Relaxed structures: NbW2S4Te2

Hydrostatic pressure was applied to NbW2S4Te2. The atoms and the lattice relaxed at each pressure.

NbW2S4Te2 (Cm), relaxed in r2SCAN+D3(BJ) (our DFT code):
{"group": "Cm", "cell": {"a": 16.115, "b": 3.355, "c": 7.489, "beta": 112.26}, "sites": [["Nb", "2a", 0.0018, 0, 0.0033], ["S", "2a", 0.0015, 0.5, 0.2438], ["S", "2a", 0.1073, 0.5, 0.9734], ["S", "2a", 0.3377, 0.5, 0.9076], ["S", "2a", 0.4424, 0.5, 0.6462], ["Te", "2a", 0.1607, 0, 0.6027], ["Te", "2a", 0.2857, 0, 0.2843], ["W", "2a", 0.1606, 0.5, 0.3194], ["W", "2a", 0.3398, 0, 0.6758]]}

NbW2S4Te2 (Cm), relaxed in LDA (VASP):
{"group": "Cm", "cell": {"a": 15.719, "b": 3.315, "c": 7.291, "beta": 111.38}, "sites": [["Nb", "2a", 0.0013, 0, 0.0032], ["S", "2a", 0.0002, 0.5, 0.2501], ["S", "2a", 0.1092, 0.5, 0.9698], ["S", "2a", 0.3353, 0.5, 0.9106], ["S", "2a", 0.444, 0.5, 0.6414], ["Te", "2a", 0.1584, 0, 0.6085], ["Te", "2a", 0.2881, 0, 0.2776], ["W", "2a", 0.1616, 0.5, 0.3212], ["W", "2a", 0.3392, 0, 0.674]]}

NbW2S4Te2 (Cm), relaxed in BEEF-vdW (VASP):
{"group": "Cm", "cell": {"a": 16.687, "b": 3.381, "c": 7.795, "beta": 114.59}, "sites": [["Nb", "2a", 0.4979, 0.5, 0.9971], ["S", "2a", 0.06, 0, 0.3481], ["S", "2a", 0.16, 0, 0.097], ["S", "2a", 0.3947, 0, 0.0212], ["S", "2a", 0.4964, 0, 0.7634], ["Te", "2a", 0.2164, 0.5, 0.7095], ["Te", "2a", 0.3375, 0.5, 0.4029], ["W", "2a", 0.1604, 0.5, 0.3236], ["W", "2a", 0.3393, 0, 0.6806]]}

NbW2S4Te2 (Cm), relaxed in HSE06+D3(BJ) (our DFT code):
{"group": "Cm", "cell": {"a": 15.547, "b": 3.294, "c": 7.197, "beta": 110.95}, "sites": [["Nb", "2a", 0.0014, 0, 0.0041], ["S", "2a", 0.1092, 0.5, 0.968], ["S", "2a", 0.3351, 0.5, 0.9124], ["S", "2a", 0.4451, 0.5, 0.64], ["S", "2a", 0.4994, 0, 0.2518], ["Te", "2a", 0.1577, 0, 0.611], ["Te", "2a", 0.2885, 0, 0.2744], ["W", "2a", 0.162, 0.5, 0.3221], ["W", "2a", 0.339, 0, 0.6728]]}

NbW2S4Te2 (Cm), relaxed in optB88-vdW (CP2K):
{"group": "Cm", "cell": {"a": 16.306, "b": 3.392, "c": 7.6, "beta": 112.42}, "sites": [["Nb", "2a", 0.4983, 0.5, 0.997], ["S", "2a", 0.057, 0, 0.3516], ["S", "2a", 0.1617, 0, 0.0926], ["S", "2a", 0.3932, 0, 0.026], ["S", "2a", 0.4989, 0, 0.7585], ["Te", "2a", 0.214, 0.5, 0.7151], ["Te", "2a", 0.3396, 0.5, 0.3977], ["W", "2a", 0.159, 0.5, 0.3218], ["W", "2a", 0.3408, 0, 0.6832]]}

NbW2S4Te2 (Cm), at 1.5 GPa, relaxed in r2SCAN+D3(BJ) (our DFT code):
{"group": "Cm", "cell": {"a": 15.868, "b": 3.339, "c": 7.357, "beta": 111.39}, "sites": [["Nb", "2a", 0.4985, 0.5, 0.9965], ["S", "2a", 0.0562, 0, 0.357], ["S", "2a", 0.1636, 0, 0.0901], ["S", "2a", 0.3917, 0, 0.0293], ["S", "2a", 0.4996, 0, 0.7522], ["Te", "2a", 0.213, 0.5, 0.72], ["Te", "2a", 0.3405, 0.5, 0.3934], ["W", "2a", 0.1603, 0.5, 0.3251], ["W", "2a", 0.339, 0, 0.6798]]}

NbW2S4Te2 (Cm), at 1.5 GPa, relaxed in rVV10 (our DFT code):
{"group": "Cm", "cell": {"a": 16.04, "b": 3.388, "c": 7.439, "beta": 111.18}, "sites": [["Nb", "2a", 0.0014, 0, 0.0035], ["S", "2a", 0.1083, 0.5, 0.97], ["S", "2a", 0.3361, 0.5, 0.9107], ["S", "2a", 0.4443, 0.5, 0.6425], ["S", "2a", 0.4999, 0, 0.248], ["Te", "2a", 0.1588, 0, 0.6081], ["Te", "2a", 0.2878, 0, 0.2786], ["W", "2a", 0.1609, 0.5, 0.3201], ["W", "2a", 0.3399, 0, 0.6751]]}

NbW2S4Te2 (Cm), at 1.5 GPa, relaxed in BEEF-vdW (VASP):
{"group": "Cm", "cell": {"a": 16.221, "b": 3.362, "c": 7.548, "beta": 112.83}, "sites": [["Nb", "2a", 0.4983, 0.5, 0.9969], ["S", "2a", 0.0577, 0, 0.3538], ["S", "2a", 0.1623, 0, 0.0925], ["S", "2a", 0.3928, 0, 0.0262], ["S", "2a", 0.4984, 0, 0.7568], ["Te", "2a", 0.2138, 0.5, 0.717], ["Te", "2a", 0.3399, 0.5, 0.3961], ["W", "2a", 0.1606, 0.5, 0.3249], ["W", "2a", 0.3388, 0, 0.6795]]}

NbW2S4Te2 (Cm), at 1.5 GPa, relaxed in r2SCAN+rVV10 (our DFT code):
{"group": "Cm", "cell": {"a": 15.925, "b": 3.343, "c": 7.382, "beta": 111.57}, "sites": [["Nb", "2a", 0.4985, 0.5, 0.9965], ["S", "2a", 0.0565, 0, 0.3567], ["S", "2a", 0.1634, 0, 0.0904], ["S", "2a", 0.3919, 0, 0.0289], ["S", "2a", 0.4994, 0, 0.7525], ["Te", "2a", 0.2133, 0.5, 0.7195], ["Te", "2a", 0.3402, 0.5, 0.3939], ["W", "2a", 0.1603, 0.5, 0.3251], ["W", "2a", 0.339, 0, 0.6799]]}

NbW2S4Te2 (Cm), at 1.5 GPa, relaxed in HSE06+D3(BJ) (our DFT code):
{"group": "Cm", "cell": {"a": 15.386, "b": 3.28, "c": 7.106, "beta": 110.45}, "sites": [["Nb", "2a", 0.4989, 0.5, 0.9959], ["S", "2a", 0.0014, 0.5, 0.745], ["S", "2a", 0.054, 0, 0.3625], ["S", "2a", 0.1658, 0, 0.0859], ["S", "2a", 0.3902, 0, 0.0339], ["Te", "2a", 0.2106, 0.5, 0.729], ["Te", "2a", 0.343, 0.5, 0.386], ["W", "2a", 0.161, 0.5, 0.3281], ["W", "2a", 0.3377, 0, 0.677]]}

NbW2S4Te2 (Cm), at 1.5 GPa, relaxed in optB88-vdW (CP2K):
{"group": "Cm", "cell": {"a": 16.059, "b": 3.376, "c": 7.458, "beta": 111.53}, "sites": [["Nb", "2a", 0.4986, 0.5, 0.9967], ["S", "2a", 0.0558, 0, 0.3553], ["S", "2a", 0.1629, 0, 0.0901], ["S", "2a", 0.3923, 0, 0.0289], ["S", "2a", 0.5, 0, 0.7543], ["Te", "2a", 0.2128, 0.5, 0.7196], ["Te", "2a", 0.3407, 0.5, 0.3935], ["W", "2a", 0.1591, 0.5, 0.3228], ["W", "2a", 0.3404, 0, 0.6823]]}

NbW2S4Te2 (Cm), at 3 GPa, relaxed in r2SCAN+D3(BJ) (our DFT code):
{"group": "Cm", "cell": {"a": 15.682, "b": 3.324, "c": 7.257, "beta": 110.78}, "sites": [["Nb", "2a", 0.0012, 0, 0.0036], ["S", "2a", 0.109, 0.5, 0.9686], ["S", "2a", 0.3354, 0.5, 0.9117], ["S", "2a", 0.4448, 0.5, 0.6404], ["S", "2a", 0.4995, 0, 0.251], ["Te", "2a", 0.1586, 0, 0.6096], ["Te", "2a", 0.288, 0, 0.2766], ["W", "2a", 0.1612, 0.5, 0.3209], ["W", "2a", 0.3396, 0, 0.6741]]}

NbW2S4Te2 (Cm), at 3 GPa, relaxed in rVV10 (our DFT code):
{"group": "Cm", "cell": {"a": 15.866, "b": 3.372, "c": 7.343, "beta": 110.67}, "sites": [["Nb", "2a", 0.0012, 0, 0.0036], ["S", "2a", 0.109, 0.5, 0.9682], ["S", "2a", 0.3352, 0.5, 0.9122], ["S", "2a", 0.4452, 0.5, 0.6399], ["S", "2a", 0.4992, 0, 0.2511], ["Te", "2a", 0.158, 0, 0.611], ["Te", "2a", 0.2887, 0, 0.2753], ["W", "2a", 0.1612, 0.5, 0.3209], ["W", "2a", 0.3398, 0, 0.6742]]}

NbW2S4Te2 (Cm), at 3 GPa, relaxed in BEEF-vdW (VASP):
{"group": "Cm", "cell": {"a": 15.972, "b": 3.345, "c": 7.409, "beta": 111.98}, "sites": [["Nb", "2a", 0.4985, 0.5, 0.9967], ["S", "2a", 0.0564, 0, 0.3573], ["S", "2a", 0.1636, 0, 0.0902], ["S", "2a", 0.3919, 0, 0.0289], ["S", "2a", 0.4994, 0, 0.7524], ["Te", "2a", 0.2125, 0.5, 0.7218], ["Te", "2a", 0.3411, 0.5, 0.3917], ["W", "2a", 0.1608, 0.5, 0.3261], ["W", "2a", 0.3384, 0, 0.6784]]}

NbW2S4Te2 (Cm), at 3 GPa, relaxed in r2SCAN+rVV10 (our DFT code):
{"group": "Cm", "cell": {"a": 15.734, "b": 3.329, "c": 7.279, "beta": 110.93}, "sites": [["Nb", "2a", 0.4987, 0.5, 0.9963], ["S", "2a", 0.0003, 0.5, 0.7493], ["S", "2a", 0.0554, 0, 0.3593], ["S", "2a", 0.1644, 0, 0.0886], ["S", "2a", 0.3912, 0, 0.031], ["Te", "2a", 0.2123, 0.5, 0.723], ["Te", "2a", 0.3411, 0.5, 0.3909], ["W", "2a", 0.1604, 0.5, 0.3259], ["W", "2a", 0.3388, 0, 0.6792]]}

NbW2S4Te2 (Cm), at 3 GPa, relaxed in HSE06+D3(BJ) (our DFT code):
{"group": "Cm", "cell": {"a": 15.255, "b": 3.267, "c": 7.035, "beta": 110.15}, "sites": [["Nb", "2a", 0.4992, 0.5, 0.9959], ["S", "2a", 0.0019, 0.5, 0.7425], ["S", "2a", 0.0532, 0, 0.3645], ["S", "2a", 0.1665, 0, 0.0849], ["S", "2a", 0.3897, 0, 0.0351], ["Te", "2a", 0.2099, 0.5, 0.7321], ["Te", "2a", 0.3437, 0.5, 0.3833], ["W", "2a", 0.1613, 0.5, 0.3295], ["W", "2a", 0.3371, 0, 0.6757]]}

NbW2S4Te2 (Cm), at 3 GPa, relaxed in optB88-vdW (CP2K):
{"group": "Cm", "cell": {"a": 15.878, "b": 3.361, "c": 7.357, "beta": 110.95}, "sites": [["Nb", "2a", 0.4988, 0.5, 0.9966], ["S", "2a", 0.0007, 0.5, 0.7511], ["S", "2a", 0.0549, 0, 0.358], ["S", "2a", 0.1638, 0, 0.0885], ["S", "2a", 0.3916, 0, 0.0308], ["Te", "2a", 0.2119, 0.5, 0.723], ["Te", "2a", 0.3415, 0.5, 0.3904], ["W", "2a", 0.1592, 0.5, 0.3237], ["W", "2a", 0.3401, 0, 0.6815]]}

NbW2S4Te2 (Cm), at 4.5 GPa, relaxed in r2SCAN+D3(BJ) (our DFT code):
{"group": "Cm", "cell": {"a": 15.533, "b": 3.311, "c": 7.176, "beta": 110.31}, "sites": [["Nb", "2a", 0.001, 0, 0.0037], ["S", "2a", 0.1095, 0.5, 0.9669], ["S", "2a", 0.3346, 0.5, 0.9132], ["S", "2a", 0.4457, 0.5, 0.6383], ["S", "2a", 0.4988, 0, 0.2536], ["Te", "2a", 0.1579, 0, 0.6121], ["Te", "2a", 0.2887, 0, 0.2738], ["W", "2a", 0.1615, 0.5, 0.3215], ["W", "2a", 0.3396, 0, 0.6734]]}

NbW2S4Te2 (Cm), at 4.5 GPa, relaxed in rVV10 (our DFT code):
{"group": "Cm", "cell": {"a": 15.726, "b": 3.357, "c": 7.266, "beta": 110.3}, "sites": [["Nb", "2a", 0.499, 0.5, 0.9962], ["S", "2a", 0.0014, 0.5, 0.7463], ["S", "2a", 0.0541, 0, 0.3622], ["S", "2a", 0.1655, 0, 0.0865], ["S", "2a", 0.3905, 0, 0.0332], ["Te", "2a", 0.2107, 0.5, 0.7275], ["Te", "2a", 0.3426, 0.5, 0.3865], ["W", "2a", 0.1604, 0.5, 0.3267], ["W", "2a", 0.3384, 0, 0.6783]]}

NbW2S4Te2 (Cm), at 4.5 GPa, relaxed in LDA (VASP):
{"group": "Cm", "cell": {"a": 15.256, "b": 3.273, "c": 7.037, "beta": 110.05}, "sites": [["Nb", "2a", 0.0007, 0, 0.0039], ["S", "2a", 0.1111, 0.5, 0.9648], ["S", "2a", 0.3327, 0.5, 0.9148], ["S", "2a", 0.4467, 0.5, 0.6343], ["S", "2a", 0.4982, 0, 0.2592], ["Te", "2a", 0.156, 0, 0.6175], ["Te", "2a", 0.2907, 0, 0.2671], ["W", "2a", 0.1629, 0.5, 0.3246], ["W", "2a", 0.3385, 0, 0.6703]]}

NbW2S4Te2 (Cm), at 4.5 GPa, relaxed in BEEF-vdW (VASP):
{"group": "Cm", "cell": {"a": 15.793, "b": 3.33, "c": 7.311, "beta": 111.47}, "sites": [["Nb", "2a", 0.4988, 0.5, 0.9965], ["S", "2a", 0.0001, 0.5, 0.7491], ["S", "2a", 0.0555, 0, 0.3599], ["S", "2a", 0.1646, 0, 0.0887], ["S", "2a", 0.3912, 0, 0.0306], ["Te", "2a", 0.2116, 0.5, 0.7255], ["Te", "2a", 0.342, 0.5, 0.3885], ["W", "2a", 0.161, 0.5, 0.3274], ["W", "2a", 0.3379, 0, 0.6772]]}

NbW2S4Te2 (Cm), at 4.5 GPa, relaxed in r2SCAN+rVV10 (our DFT code):
{"group": "Cm", "cell": {"a": 15.58, "b": 3.316, "c": 7.198, "beta": 110.45}, "sites": [["Nb", "2a", 0.499, 0.5, 0.9963], ["S", "2a", 0.001, 0.5, 0.7467], ["S", "2a", 0.0545, 0, 0.3614], ["S", "2a", 0.1652, 0, 0.0871], ["S", "2a", 0.3906, 0, 0.0327], ["Te", "2a", 0.2115, 0.5, 0.7258], ["Te", "2a", 0.3418, 0.5, 0.3883], ["W", "2a", 0.1604, 0.5, 0.3266], ["W", "2a", 0.3385, 0, 0.6785]]}

NbW2S4Te2 (Cm), at 4.5 GPa, relaxed in HSE06+D3(BJ) (our DFT code):
{"group": "Cm", "cell": {"a": 15.149, "b": 3.254, "c": 6.98, "beta": 109.97}, "sites": [["Nb", "2a", 0.4994, 0.5, 0.9959], ["S", "2a", 0.0023, 0.5, 0.7405], ["S", "2a", 0.0527, 0, 0.366], ["S", "2a", 0.1671, 0, 0.0842], ["S", "2a", 0.3893, 0, 0.036], ["Te", "2a", 0.2093, 0.5, 0.7346], ["Te", "2a", 0.3443, 0.5, 0.3812], ["W", "2a", 0.1617, 0.5, 0.3307], ["W", "2a", 0.3366, 0, 0.6745]]}

NbW2S4Te2 (Cm), at 4.5 GPa, relaxed in optB88-vdW (CP2K):
{"group": "Cm", "cell": {"a": 15.734, "b": 3.346, "c": 7.276, "beta": 110.53}, "sites": [["Nb", "2a", 0.499, 0.5, 0.9964], ["S", "2a", 0.0013, 0.5, 0.7485], ["S", "2a", 0.0541, 0, 0.3602], ["S", "2a", 0.1645, 0, 0.0871], ["S", "2a", 0.3911, 0, 0.0324], ["Te", "2a", 0.2113, 0.5, 0.7258], ["Te", "2a", 0.3421, 0.5, 0.3879], ["W", "2a", 0.1593, 0.5, 0.3245], ["W", "2a", 0.3399, 0, 0.6808]]}
